Orthorhombic Nb3AlC from first principles

This crystal was modelled from Nb3GaC (Cmcm) by replacing Ga by Al.

The geometry is from r2SCAN (VASP, 520 eV cutoff) under symmetry constraints. Values from PBEsol (GPAW) follow a separate relaxation.

Computing times, on virtual CPUs of a shared Intel Xeon server
Method | k-points | One run
r2SCAN (VASP) | 10×10×4 | not given
PBEsol (GPAW) | 10×10×4 | 2.1 min on 8 CPUs
PBEsol+DMFT (w2dynamics) | 12×12×4 | not given
One run is the wall time to compute the 10-atom cell from scratch, at fixed geometry with those k-points, plus any analysis of its bands, orbitals and charges, which differs between methods. DMFT's k-points and times are for primitive cells, which can have fewer atoms, and one run covers its bands and all the iterations of its loop.

The formation energy's elemental references include diamond-cubic C. Optical values are for the mean permittivity over polarisations, from direct transitions, broadened by 0.1 eV or more, and lack excitons, local fields and phonons. They have a k-mesh of their own (14×14×6), which can leave them a few per cent off. Free electrons have Gaussian fillings of 0.2 eV here, and an assumed damping of 0.1 eV. In tests on known metals, the reflectance of orange or red light was typically 5 points off, but up to 30 in coloured ones such as copper and gold. In tests on known crystals, the index and extinction at 193 nm were typically 0.1 off, and at times 0.6. The density of states is a broadened average over interpolated bands, and can be 20% or more from the value at the Fermi level itself.

The crystal is orthorhombic (Cmcm). Its primitive cell in POSCAR format:
Nb3AlC
1.0
1.6226 -5.4364 0
1.6226 5.4364 0
0 0 8.5169
C Al Nb
2 2 6
Direct
0 0 0
0 0 0.5
0.2548 0.7452 0.25
0.7452 0.2548 0.75
0.9532 0.0468 0.25
0.0468 0.9532 0.75
0.6317 0.3683 0.0468
0.3683 0.6317 0.9532
0.3683 0.6317 0.5468
0.6317 0.3683 0.4532

Formation energy (eV/atom): r2SCAN gives −0.553, PBEsol gives −0.497
Volume per atom (Å³): r2SCAN gives 15.03, PBEsol gives 14.74
Reflectance at 589 nm (%): r2SCAN gives 52.7, PBEsol gives 51.6
Refractive index at 589 nm: r2SCAN gives 3.54, PBEsol gives 3.55
Extinction coefficient at 193 nm: r2SCAN gives 2.15, PBEsol gives 2.05
Density of states within 0.4 eV of E_F (states/eV per atom): r2SCAN gives 0.43, PBEsol gives 0.46

It has no band gap in r2SCAN, and the states at the Fermi level are mainly Nb d. Dynamical mean-field theory (PBEsol+DMFT in w2dynamics; U = 3 eV and J = 0.48 eV on Nb d) describes the paramagnet at 600 K. Such results depend on U and J. The paramagnet is a Fermi liquid. It has a mass enhancement of 1.1 and no large unscreened d moment.